Relaxed structures: HfTi3O8

Biaxial strain was applied to HfTi3O8 in the (001) plane. Positive strain is tensile. Indices refer to the conventional cell of the ordered crystal (Immm). On the tetragonal axes of the simpler crystal in which Ti and Hf aren't told apart, (001) is of the type {110}. The atoms and the rest of the lattice relaxed, so that the only stress is the imposed one.

HfTi3O8 (Immm), relaxed in PBEsol (VASP):
{"group": "Immm", "cell": {"a": 6.023, "b": 6.551, "c": 6.598}, "sites": [["Hf", "2c", 0, 0, 0.5], ["O", "4i", 0, 0, 0.1892], ["O", "4j", 0, 0.5, 0.3073], ["O", "8n", 0.2367, 0.3003, 0], ["Ti", "2d", 0, 0.5, 0], ["Ti", "4e", 0.2498, 0, 0]]}

HfTi3O8 (Immm), relaxed in AM05 (SIESTA):
{"group": "Immm", "cell": {"a": 6.035, "b": 6.55, "c": 6.6}, "sites": [["Hf", "2c", 0, 0, 0.5], ["O", "4i", 0, 0, 0.1888], ["O", "4j", 0, 0.5, 0.3079], ["O", "8n", 0.236, 0.3006, 0], ["Ti", "2d", 0, 0.5, 0], ["Ti", "4e", 0.2499, 0, 0]]}

HfTi3O8 (Immm), +0.75% biaxial strain in the (001) plane, relaxed in PBEsol (VASP):
{"group": "Immm", "cell": {"a": 6.068, "b": 6.581, "c": 6.6}, "sites": [["Hf", "2d", 0, 0.5, 0], ["O", "4g", 0, 0.1885, 0], ["O", "4h", 0, 0.3077, 0.5], ["O", "8m", 0.237, 0, 0.3008], ["Ti", "2c", 0, 0, 0.5], ["Ti", "4e", 0.2497, 0, 0]]}

HfTi3O8 (Immm), +0.75% biaxial strain in the (001) plane, relaxed in AM05 (SIESTA):
{"group": "Immm", "cell": {"a": 6.08, "b": 6.585, "c": 6.599}, "sites": [["Hf", "2d", 0, 0.5, 0], ["O", "4g", 0, 0.1881, 0], ["O", "4h", 0, 0.3084, 0.5], ["O", "8m", 0.2364, 0, 0.3011], ["Ti", "2c", 0, 0, 0.5], ["Ti", "4e", 0.2498, 0, 0]]}

HfTi3O8 (Immm), +1.5% biaxial strain in the (001) plane, relaxed in PBEsol (VASP):
{"group": "Immm", "cell": {"a": 6.114, "b": 6.564, "c": 6.649}, "sites": [["Hf", "2d", 0, 0.5, 0], ["O", "4g", 0, 0.1879, 0], ["O", "4h", 0, 0.3081, 0.5], ["O", "8m", 0.2374, 0, 0.3013], ["Ti", "2c", 0, 0, 0.5], ["Ti", "4e", 0.2496, 0, 0]]}

HfTi3O8 (Immm), +1.5% biaxial strain in the (001) plane, relaxed in AM05 (SIESTA):
{"group": "Immm", "cell": {"a": 6.126, "b": 6.569, "c": 6.648}, "sites": [["Hf", "2d", 0, 0.5, 0], ["O", "4g", 0, 0.1875, 0], ["O", "4h", 0, 0.3088, 0.5], ["O", "8m", 0.2367, 0, 0.3016], ["Ti", "2c", 0, 0, 0.5], ["Ti", "4e", 0.2497, 0, 0]]}

HfTi3O8 (Immm), +2.25% biaxial strain in the (001) plane, relaxed in PBEsol (VASP):
{"group": "Immm", "cell": {"a": 6.159, "b": 6.548, "c": 6.698}, "sites": [["Hf", "2d", 0, 0.5, 0], ["O", "4g", 0, 0.1872, 0], ["O", "4h", 0, 0.3085, 0.5], ["O", "8m", 0.2377, 0, 0.3019], ["Ti", "2c", 0, 0, 0.5], ["Ti", "4e", 0.2495, 0, 0]]}

HfTi3O8 (Immm), +2.25% biaxial strain in the (001) plane, relaxed in AM05 (SIESTA):
{"group": "Immm", "cell": {"a": 6.171, "b": 6.553, "c": 6.697}, "sites": [["Hf", "2d", 0, 0.5, 0], ["O", "4g", 0, 0.1868, 0], ["O", "4h", 0, 0.3091, 0.5], ["O", "8m", 0.237, 0, 0.3021], ["Ti", "2c", 0, 0, 0.5], ["Ti", "4e", 0.2497, 0, 0]]}

HfTi3O8 (Immm), +2.25% biaxial strain in the (001) plane, other dimensions held, relaxed in PBEsol (VASP):
{"group": "Immm", "cell": {"a": 6.159, "b": 6.598, "c": 6.698}, "sites": [["Hf", "2d", 0, 0.5, 0], ["O", "4g", 0, 0.1875, 0], ["O", "4h", 0, 0.309, 0.5], ["O", "8m", 0.2375, 0, 0.3022], ["Ti", "2c", 0, 0, 0.5], ["Ti", "4e", 0.2495, 0, 0]]}

HfTi3O8 (Immm), +2.25% biaxial strain in the (001) plane, other dimensions held, relaxed in AM05 (SIESTA):
{"group": "Immm", "cell": {"a": 6.171, "b": 6.6, "c": 6.697}, "sites": [["Hf", "2d", 0, 0.5, 0], ["O", "4g", 0, 0.1871, 0], ["O", "4h", 0, 0.3097, 0.5], ["O", "8m", 0.2367, 0, 0.3025], ["Ti", "2c", 0, 0, 0.5], ["Ti", "4e", 0.2496, 0, 0]]}
